Relaxed structures: NiSi

In NiSi, a fraction x of the Ni atoms was replaced by Pd. Every composition used one cell of 8 atoms with 4 of these sites, and the atoms and the lattice relaxed.

NiSi (Pmmn), relaxed in AM05 (VASP):
{"group": "Pmmn", "origin": 2, "cell": {"a": 2.925, "b": 3.274, "c": 4.684}, "sites": [["Ni", "2a", 0.25, 0.25, 0.8439], ["Si", "2a", 0.25, 0.25, 0.343]]}

NiSi (Pmmn), relaxed in TM (VASP):
{"group": "Pmmn", "origin": 2, "cell": {"a": 2.903, "b": 3.281, "c": 4.686}, "sites": [["Ni", "2a", 0.25, 0.25, 0.8459], ["Si", "2a", 0.25, 0.25, 0.3448]]}

NiSi (Pmmn), relaxed in HSE06 (our DFT code):
{"group": "Pmmn", "origin": 2, "cell": {"a": 2.951, "b": 3.281, "c": 4.662}, "sites": [["Ni", "2a", 0.25, 0.25, 0.8427], ["Si", "2a", 0.25, 0.25, 0.3415]]}

Ni3PdSi4 (I4mm), relaxed in PBEsol (our DFT code):
{"group": "I4mm", "cell": {"a": 4.499, "c": 9.524}, "sites": [["Ni", "2a", 0, 0, 0.5802], ["Ni", "4b", 0, 0.5, 0.4181], ["Pd", "2a", 0, 0, 0.0752], ["Si", "2a", 0, 0, 0.3375], ["Si", "2a", 0, 0, 0.8222], ["Si", "4b", 0, 0.5, 0.1744]]}

NiPdSi2 (P4mm), relaxed in r2SCAN (our DFT code):
{"group": "P4mm", "cell": {"a": 3.238, "c": 4.888}, "sites": [["Ni", "1a", 0, 0, 0.8262], ["Pd", "1b", 0.5, 0.5, 0.1553], ["Si", "1a", 0, 0, 0.3568], ["Si", "1b", 0.5, 0.5, 0.6617]]}

NiPdSi2 (P4mm), relaxed in AM05 (VASP):
{"group": "P4mm", "cell": {"a": 3.206, "c": 4.897}, "sites": [["Ni", "1a", 0, 0, 0.8283], ["Pd", "1b", 0.5, 0.5, 0.1535], ["Si", "1a", 0, 0, 0.3573], ["Si", "1b", 0.5, 0.5, 0.6609]]}

NiPdSi2 (P4mm), relaxed in r2SCAN+rVV10 (our DFT code):
{"group": "P4mm", "cell": {"a": 3.228, "c": 4.88}, "sites": [["Ni", "1b", 0.5, 0.5, 0.827], ["Pd", "1a", 0, 0, 0.1546], ["Si", "1a", 0, 0, 0.6614], ["Si", "1b", 0.5, 0.5, 0.357]]}

NiPdSi2 (P4mm), relaxed in TM (VASP):
{"group": "P4mm", "cell": {"a": 3.2, "c": 4.912}, "sites": [["Ni", "1a", 0, 0, 0.8297], ["Pd", "1b", 0.5, 0.5, 0.1517], ["Si", "1a", 0, 0, 0.3599], ["Si", "1b", 0.5, 0.5, 0.6586]]}

NiPdSi2 (P4mm), relaxed in HSE06 (our DFT code):
{"group": "P4mm", "cell": {"a": 3.225, "c": 4.895}, "sites": [["Ni", "1b", 0.5, 0.5, 0.8259], ["Pd", "1a", 0, 0, 0.1551], ["Si", "1a", 0, 0, 0.6628], ["Si", "1b", 0.5, 0.5, 0.3561]]}

NiPd3Si4 (I4mm), relaxed in PBEsol (our DFT code):
{"group": "I4mm", "cell": {"a": 4.659, "c": 9.849}, "sites": [["Ni", "2a", 0, 0, 0.9148], ["Pd", "2a", 0, 0, 0.4171], ["Pd", "4b", 0, 0.5, 0.0802], ["Si", "2a", 0, 0, 0.1662], ["Si", "2a", 0, 0, 0.6818], ["Si", "4b", 0, 0.5, 0.3299]]}

PdSi (P4/nmm), relaxed in r2SCAN (our DFT code):
{"group": "P4/nmm", "origin": 2, "cell": {"a": 3.375, "c": 4.988}, "sites": [["Pd", "2c", 0.25, 0.25, 0.8332], ["Si", "2c", 0.25, 0.25, 0.3423]]}

PdSi (P4/nmm), relaxed in AM05 (VASP):
{"group": "P4/nmm", "origin": 2, "cell": {"a": 3.33, "c": 4.997}, "sites": [["Pd", "2c", 0.25, 0.25, 0.1647], ["Si", "2c", 0.25, 0.25, 0.6557]]}

PdSi (P4/nmm), relaxed in r2SCAN+rVV10 (our DFT code):
{"group": "P4/nmm", "origin": 2, "cell": {"a": 3.362, "c": 4.981}, "sites": [["Pd", "2c", 0.25, 0.25, 0.166], ["Si", "2c", 0.25, 0.25, 0.6573]]}

PdSi (P4/nmm), relaxed in TM (VASP):
{"group": "P4/nmm", "origin": 2, "cell": {"a": 3.324, "c": 5.026}, "sites": [["Pd", "2c", 0.25, 0.25, 0.8363], ["Si", "2c", 0.25, 0.25, 0.3472]]}

PdSi (P4/nmm), relaxed in HSE06 (our DFT code):
{"group": "P4/nmm", "origin": 2, "cell": {"a": 3.354, "c": 4.998}, "sites": [["Pd", "2c", 0.25, 0.25, 0.8339], ["Si", "2c", 0.25, 0.25, 0.3424]]}
